Orthorhombic CoRhAs2 from first principles

CoRhAs2 was built from CoRhAs2 (P21/m) by relaxing it anew from a structure of space group Pmn21.

We optimised the atoms and lattice with plane-wave r2SCAN in our DFT code, keeping the symmetry. For comparison we relaxed it with the hybrid HSE06 (our DFT code), PBEsol (our DFT code) and the machine-learned potential PET-OMat-S.

Computing times, on virtual CPUs of a shared AMD EPYC server
Method | k-points | One run
r2SCAN (our DFT code) | 11×6×7 | 2.5 min on 1 CPU
PBEsol (our DFT code) | 11×6×7 | 92 s on 1 CPU
mBEEF (VASP) | 11×6×7 | not given
r2SCAN (our DFT code, second run) | 11×6×7 | 2.2 min on 1 CPU
HSE06 (our DFT code) | 9×5×6 | 2.5 min on 6 CPUs
PET-OMat-S | n/a | under 1 s on 1 CPU
PBEsol+DMFT (w2dynamics) | 10×6×6 | not given
One run is the wall time to compute the 8-atom cell from scratch, at fixed geometry with those k-points, plus any analysis of its bands, orbitals and charges, which differs between methods. DMFT's k-points and times are for primitive cells, which can have fewer atoms, and one run covers its bands and all the iterations of its loop.

The properties listed below are for a state with no moment on Co. HSE06 tends to make a metal's bands too wide and its moments too large, so a GGA is often nearer to measurement. The density of states is a broadened average over interpolated bands, and can be 20% or more from the value at the Fermi level itself.

The crystal is orthorhombic (Pmn21). Its primitive cell in POSCAR format:
CoRhAs2
1.0
3.5389 0 0
0 5.4882 0
0 0 5.9634
Co As Rh
2 4 2
Direct
0 0.2468 0.0006
0.5 0.7532 0.5006
0 0.4553 0.3924
0.5 0.5447 0.8924
0 0.9402 0.716
0.5 0.0598 0.216
0 0.7524 0.107
0.5 0.2476 0.607

Property | r2SCAN | HSE06 | PBEsol | PET-OMat-S
Formation energy (eV/atom) | −0.323 | −0.360 | −0.395 | −0.341
Volume per atom (Å³) | 14.48 | 14.15 | 14.18 | 14.83
Bulk modulus (GPa) | 166 | n/a | 176 | 148
Density of states at E_F (states/eV per atom) | 0.55 | 0.32 | 0.58 | n/a
Shear modulus (GPa) | 71 | n/a | 71 | 60
Debye temperature from elasticity (K) | 386 | n/a | 385 | 356
Highest phonon at Γ (cm⁻¹) | n/a | n/a | 301 | 284

It has no band gap in r2SCAN, and the states at the Fermi level are mainly Co d and Rh d. It has none in HSE06 either. Dynamical mean-field theory (PBEsol+DMFT in w2dynamics; U = 7.3 eV and J = 0.88 eV on Co d; U = 4.5 eV and J = 0.67 eV on Rh d; a static U of 2 eV on As p) describes the paramagnet at 600 K. Such results depend on U and J, and some true Mott insulators stay metals. The paramagnet is a Fermi liquid. It has a mass enhancement of 1.3 and no large unscreened d moment.

At 0 K, PBEsol finds no imaginary vibration at the zone centre. In r2SCAN another structure, of space group P21/m, lies 31 meV/atom lower.